Relaxed structures: Zn2WMoN4

Films of Zn2WMoN4 with (11-20) faces were cut to different thicknesses. Each has the bulk's composition, and bare surfaces. The in-plane lattice was held at the bulk's, and all atoms relaxed.

The (11-20) surface of Zn2WMoN4 (P-6m2), 4.3 Å film, relaxed in r2SCAN:
24
Lattice="10.7312 0 0 0 5.0303 0 0 0 15.8913" pbc="T T F"
Zn 3.116 2.923 6.247
Zn 7.615 2.923 6.247
N 3.967 1.206 6.344
N 6.764 1.206 6.344
N 1.348 3.515 6.46
N 9.383 3.515 6.46
Mo 5.366 0.032 6.578
W 0 4.754 6.618
Zn 2.931 0.4 7.946
Zn 7.8 0.4 7.946
N 1.183 0.97 7.946
N 9.548 0.97 7.946
Mo 5.366 2.362 7.946
W 0 2.452 7.946
N 4.104 3.816 7.946
N 6.627 3.816 7.946
Mo 5.366 0.032 9.313
W 0 4.754 9.273
N 1.348 3.515 9.431
N 9.383 3.515 9.431
N 3.967 1.206 9.547
N 6.764 1.206 9.547
Zn 3.116 2.923 9.644
Zn 7.615 2.923 9.644

The (11-20) surface of Zn2WMoN4 (P-6m2), 4.3 Å film, relaxed in PBEsol:
24
Lattice="10.7092 0 0 0 5.0079 0 0 0 15.8913" pbc="T T F"
Zn 3.148 2.978 6.237
Zn 7.562 2.978 6.237
N 4.01 1.268 6.398
N 6.7 1.268 6.398
N 1.335 3.417 6.49
N 9.374 3.417 6.49
W 0 4.68 6.615
Mo 5.355 5 6.572
Zn 2.951 0.465 7.946
Zn 7.759 0.465 7.946
N 1.173 0.885 7.946
N 9.536 0.885 7.946
Mo 5.355 2.33 7.946
W 0 2.392 7.946
N 4.108 3.834 7.946
N 6.601 3.834 7.946
W 0 4.68 9.276
Mo 5.355 5 9.32
N 1.335 3.417 9.402
N 9.374 3.417 9.402
N 4.01 1.268 9.494
N 6.7 1.268 9.494
Zn 3.148 2.978 9.655
Zn 7.562 2.978 9.655

The (11-20) surface of Zn2WMoN4 (P-6m2), 5.8 Å film, relaxed in r2SCAN:
32
Lattice="10.7312 0 0 0 5.0303 0 0 0 17.337" pbc="T T F"
Zn 3.216 3.025 6.178
Zn 7.515 3.025 6.178
N 4.04 1.285 6.326
N 6.691 1.285 6.326
N 1.362 3.355 6.519
N 9.37 3.355 6.519
W 0 4.617 6.61
Mo 5.366 4.969 6.568
Zn 2.959 0.535 7.791
Zn 7.772 0.535 7.791
N 1.152 0.796 7.885
N 9.579 0.796 7.885
Mo 5.366 2.328 7.87
W 0 2.423 7.922
N 4.121 3.957 8.018
N 6.611 3.957 8.018
N 4.121 1.442 9.319
N 6.611 1.442 9.319
W 0 4.938 9.415
Zn 2.959 3.05 9.546
Zn 7.772 3.05 9.546
N 1.152 3.311 9.452
N 9.579 3.311 9.452
Mo 5.366 4.843 9.467
W 0 2.102 10.727
N 1.362 0.839 10.818
N 9.37 0.839 10.818
Mo 5.366 2.454 10.769
N 4.04 3.8 11.011
N 6.691 3.8 11.011
Zn 3.216 0.51 11.159
Zn 7.515 0.51 11.159

The (11-20) surface of Zn2WMoN4 (P-6m2), 5.8 Å film, relaxed in PBEsol:
32
Lattice="10.7092 0 0 0 5.0079 0 0 0 17.337" pbc="T T F"
Zn 3.201 3.009 6.215
Zn 7.508 3.009 6.215
N 4.046 1.289 6.334
N 6.663 1.289 6.334
N 1.354 3.341 6.538
N 9.355 3.341 6.538
W 0 4.62 6.612
Mo 5.355 4.925 6.583
Zn 2.957 0.531 7.781
Zn 7.753 0.531 7.781
N 1.153 0.791 7.89
N 9.556 0.791 7.89
Mo 5.355 2.309 7.866
W 0 2.416 7.923
N 4.115 3.935 8.026
N 6.595 3.935 8.026
N 4.115 1.431 9.311
N 6.595 1.431 9.311
N 1.153 3.295 9.447
N 9.556 3.295 9.447
W 0 4.92 9.414
Mo 5.355 4.813 9.471
Zn 2.957 3.035 9.556
Zn 7.753 3.035 9.556
W 0 2.116 10.725
N 1.354 0.837 10.799
N 9.355 0.837 10.799
Mo 5.355 2.421 10.754
N 4.046 3.793 11.003
N 6.663 3.793 11.003
Zn 3.201 0.505 11.122
Zn 7.508 0.505 11.122

The (11-20) surface of Zn2WMoN4 (P-6m2), 7.2 Å film, relaxed in r2SCAN:
40
Lattice="10.7312 0 0 0 5.0303 0 0 0 18.7827" pbc="T T F"
Zn 3.196 3.007 6.098
Zn 7.535 3.007 6.098
N 4.08 1.313 6.374
N 6.651 1.313 6.374
N 1.365 3.432 6.464
N 9.366 3.432 6.464
Mo 5.366 4.926 6.529
W 0 4.692 6.56
Zn 2.938 0.451 7.704
Zn 7.793 0.451 7.704
N 1.164 0.849 7.883
N 9.567 0.849 7.883
Mo 5.366 2.257 7.886
W 0 2.484 7.884
N 4.103 3.89 7.945
N 6.628 3.89 7.945
W 0 0.003 9.391
N 4.121 1.388 9.391
N 6.61 1.388 9.391
Zn 2.95 2.976 9.391
Zn 7.781 2.976 9.391
N 1.143 3.332 9.391
N 9.588 3.332 9.391
Mo 5.366 4.727 9.391
N 4.103 3.89 10.837
N 6.628 3.89 10.837
N 1.164 0.849 10.9
N 9.567 0.849 10.9
Mo 5.366 2.257 10.896
W 0 2.484 10.899
Zn 2.938 0.451 11.079
Zn 7.793 0.451 11.079
W 0 4.692 12.223
N 1.365 3.432 12.319
N 9.366 3.432 12.319
Mo 5.366 4.926 12.253
N 4.08 1.313 12.408
N 6.651 1.313 12.408
Zn 3.196 3.007 12.684
Zn 7.535 3.007 12.684

The (11-20) surface of Zn2WMoN4 (P-6m2), 7.2 Å film, relaxed in PBEsol:
40
Lattice="10.7092 0 0 0 5.0079 0 0 0 18.7827" pbc="T T F"
Zn 3.185 3.003 6.132
Zn 7.524 3.003 6.132
N 4.086 1.324 6.383
N 6.623 1.324 6.383
N 1.357 3.398 6.48
N 9.353 3.398 6.48
Mo 5.355 4.893 6.545
W 0 4.675 6.566
Zn 2.941 0.476 7.71
Zn 7.768 0.476 7.71
N 1.162 0.821 7.893
N 9.548 0.821 7.893
Mo 5.355 2.252 7.888
W 0 2.457 7.877
N 4.097 3.881 7.953
N 6.612 3.881 7.953
N 4.12 1.387 9.391
N 6.59 1.387 9.391
Zn 2.948 2.978 9.391
Zn 7.762 2.978 9.391
N 1.138 3.287 9.391
N 9.571 3.287 9.391
Mo 5.355 4.712 9.391
W 0 4.983 9.391
N 4.097 3.881 10.83
N 6.612 3.881 10.83
N 1.162 0.821 10.889
N 9.548 0.821 10.889
Mo 5.355 2.252 10.895
W 0 2.457 10.906
Zn 2.941 0.476 11.073
Zn 7.768 0.476 11.073
W 0 4.675 12.217
Mo 5.355 4.893 12.237
N 1.357 3.398 12.302
N 9.353 3.398 12.302
N 4.086 1.324 12.399
N 6.623 1.324 12.399
Zn 3.185 3.003 12.651
Zn 7.524 3.003 12.651
